Relaxed structures: W2CrS4Se2

In W2CrS4Se2, every Cr atom was replaced by Mn or Sn. Each began in the structure of W2CrS4Se2, and the atoms and the lattice relaxed within its symmetry.

W2MnS4Se2 (P3m1), spin-polarized, not the ground state, relaxed in rVV10:
{"group": "P3m1", "cell": {"a": 3.23, "c": 19.326}, "sites": [["Mn", "1a", 0, 0, 0.9999], ["S", "1a", 0, 0, 0.5912], ["S", "1a", 0, 0, 0.7546], ["S", "1b", "1/3", "2/3", 0.2689], ["S", "1b", "1/3", "2/3", 0.4324], ["Se", "1b", "1/3", "2/3", 0.0805], ["Se", "1b", "1/3", "2/3", 0.9195], ["W", "1a", 0, 0, 0.3507], ["W", "1b", "1/3", "2/3", 0.6729]]}

W2SnS4Se2 (P3m1), unstable to distortion according to a learned potential, relaxed in rVV10:
{"group": "P3m1", "cell": {"a": 3.303, "c": 20.125}, "sites": [["S", "1a", 0, 0, 0.5852], ["S", "1a", 0, 0, 0.7397], ["S", "1b", "1/3", "2/3", 0.2789], ["S", "1b", "1/3", "2/3", 0.4334], ["Se", "1b", "1/3", "2/3", 0.1119], ["Se", "1b", "1/3", "2/3", 0.8981], ["Sn", "1a", 0, 0, 0.0048], ["W", "1a", 0, 0, 0.356], ["W", "1b", "1/3", "2/3", 0.6624]]}
